Relaxed structures: Ti3Nb2C4

Biaxial strain was applied to Ti3Nb2C4 in the (010) plane. Positive strain is tensile. Indices refer to the conventional cell of the ordered crystal (C2/m). The atoms and the rest of the lattice relaxed, so that the only stress is the imposed one.

Ti3Nb2C4 (C2/m), relaxed in PBEsol (GPAW):
{"group": "C2/m", "cell": {"a": 10.144, "b": 3.087, "c": 7.485, "beta": 119.06}, "sites": [["C", "4i", 0.1017, 0.5, 0.8995], ["C", "4i", 0.2004, 0, 0.298], ["Nb", "4i", 0.1037, 0.5, 0.3894], ["Ti", "2a", 0, 0, 0], ["Ti", "4i", 0.2061, 0, 0.8124]]}

Ti3Nb2C4 (C2/m), -1.2% biaxial strain in the (010) plane, relaxed in r2SCAN (VASP):
{"group": "C2/m", "cell": {"a": 10.108, "b": 3.131, "c": 7.463, "beta": 119.16}, "sites": [["C", "4i", 0.1024, 0.5, 0.9002], ["C", "4i", 0.1994, 0, 0.2977], ["Nb", "4i", 0.1033, 0.5, 0.3897], ["Ti", "2a", 0, 0, 0], ["Ti", "4i", 0.2059, 0, 0.8117]]}

Ti3Nb2C4 (C2/m), -1.2% biaxial strain in the (010) plane, relaxed in PBEsol (GPAW):
{"group": "C2/m", "cell": {"a": 10.023, "b": 3.107, "c": 7.395, "beta": 119.06}, "sites": [["C", "4i", 0.1022, 0.5, 0.9003], ["C", "4i", 0.2, 0, 0.2979], ["Nb", "4i", 0.1033, 0.5, 0.3902], ["Ti", "2a", 0, 0, 0], ["Ti", "4i", 0.2052, 0, 0.8111]]}

Ti3Nb2C4 (C2/m), -2.4% biaxial strain in the (010) plane, relaxed in r2SCAN (VASP):
{"group": "C2/m", "cell": {"a": 9.985, "b": 3.153, "c": 7.373, "beta": 119.16}, "sites": [["C", "4i", 0.103, 0.5, 0.901], ["C", "4i", 0.199, 0, 0.2976], ["Nb", "4i", 0.103, 0.5, 0.3905], ["Ti", "2a", 0, 0, 0], ["Ti", "4i", 0.205, 0, 0.8105]]}

Ti3Nb2C4 (C2/m), -2.4% biaxial strain in the (010) plane, relaxed in PBEsol (GPAW):
{"group": "C2/m", "cell": {"a": 9.901, "b": 3.13, "c": 7.305, "beta": 119.06}, "sites": [["C", "4i", 0.1029, 0.5, 0.9012], ["C", "4i", 0.1996, 0, 0.2977], ["Nb", "4i", 0.103, 0.5, 0.3908], ["Ti", "2a", 0, 0, 0], ["Ti", "4i", 0.2042, 0, 0.8098]]}

Ti3Nb2C4 (C2/m), -3.6% biaxial strain in the (010) plane, relaxed in r2SCAN (VASP):
{"group": "C2/m", "cell": {"a": 9.862, "b": 3.176, "c": 7.282, "beta": 119.16}, "sites": [["C", "4i", 0.1036, 0.5, 0.9019], ["C", "4i", 0.1986, 0, 0.2974], ["Nb", "4i", 0.1027, 0.5, 0.3911], ["Ti", "2a", 0, 0, 0], ["Ti", "4i", 0.204, 0, 0.8091]]}

Ti3Nb2C4 (C2/m), -3.6% biaxial strain in the (010) plane, relaxed in PBEsol (GPAW):
{"group": "C2/m", "cell": {"a": 9.779, "b": 3.153, "c": 7.215, "beta": 119.06}, "sites": [["C", "4i", 0.1036, 0.5, 0.9022], ["C", "4i", 0.1992, 0, 0.2975], ["Nb", "4i", 0.1028, 0.5, 0.3911], ["Ti", "2a", 0, 0, 0], ["Ti", "4i", 0.2031, 0, 0.8083]]}

Ti3Nb2C4 (C2/m), -3.6% biaxial strain in the (010) plane, other dimensions held, relaxed in r2SCAN (VASP):
{"group": "C2/m", "cell": {"a": 9.862, "b": 3.112, "c": 7.282, "beta": 119.16}, "sites": [["C", "4i", 0.1034, 0.5, 0.9018], ["C", "4i", 0.1987, 0, 0.2973], ["Nb", "4i", 0.1018, 0.5, 0.3922], ["Ti", "2a", 0, 0, 0], ["Ti", "4i", 0.2045, 0, 0.809]]}

Ti3Nb2C4 (C2/m), -3.6% biaxial strain in the (010) plane, other dimensions held, relaxed in PBEsol (GPAW):
{"group": "C2/m", "cell": {"a": 9.779, "b": 3.087, "c": 7.215, "beta": 119.06}, "sites": [["C", "4i", 0.1034, 0.5, 0.9021], ["C", "4i", 0.1992, 0, 0.2974], ["Nb", "4i", 0.1018, 0.5, 0.3925], ["Ti", "2a", 0, 0, 0], ["Ti", "4i", 0.2037, 0, 0.8083]]}
